Orthorhombic MnPtCuNi5 from first principles

This crystal was modelled from MnPtPdNi5 (Pmmm; itself made from MnNi3 by substitution) by replacing Pd by Cu.

How was it computed?
VASP relaxed the cell in PBEsol, with PBE PAW potentials (Mn_pv, Ni, Cu, Pt), a 500 eV cutoff, Gaussian smearing of 0.1 eV. That geometry also served for r2SCAN (VASP). A copy was also relaxed with the machine-learned potential SevenNet-0.

Computing times, on virtual CPUs of a shared server
Method | k-points | One run
PBEsol (VASP) | 10×7×7 | 2.4 min on 8 CPUs
r2SCAN (VASP) | 10×7×7 | 5.2 min on 12 CPUs
SevenNet-0 | n/a | under 1 s on 1 CPU
One run is the wall time to compute the 8-atom cell from scratch, at fixed geometry with those k-points, plus any analysis of its bands, orbitals and charges, which differs between methods.

The density of states is a broadened average over interpolated bands, and can be 20% or more from the value at the Fermi level itself. The formation energy's elemental references include antiferromagnetic fcc Mn. The spins were started parallel, and another order may lie lower.

What does the calculation predict?
Property | PBEsol | SevenNet-0 | r2SCAN
Formation energy (eV/atom) | −0.037 | −0.021 | n/a
Spin moment per atom (μB) | 0.71 | n/a | 0.95
Volume per atom (Å³) | 11.38 | 11.82 | n/a
Bulk modulus (GPa) | n/a | 175 | n/a
Density of states at E_F (states/eV per atom) | 1.35 | n/a | 0.83

It has no band gap in PBEsol, and the states at the Fermi level are mainly Ni d.

What is known of its stability?
At 0 K, SevenNet-0 finds no imaginary vibration in a supercell of 64 atoms.

Where are the atoms?
data_MnPtCuNi5
_symmetry_space_group_name_H-M 'Pmmm'
_symmetry_Int_Tables_number 47
_cell_length_a 3.544
_cell_length_b 5.051
_cell_length_c 5.085
_cell_angle_alpha 90
_cell_angle_beta 90
_cell_angle_gamma 90
loop_
_atom_site_label
_atom_site_fract_x
_atom_site_fract_y
_atom_site_fract_z
Mn1 0 0.5 0.5
Ni1 0.5 0.2514 0.2587
Ni2 0 0 0.5
Cu1 0 0.5 0
Pt1 0 0 0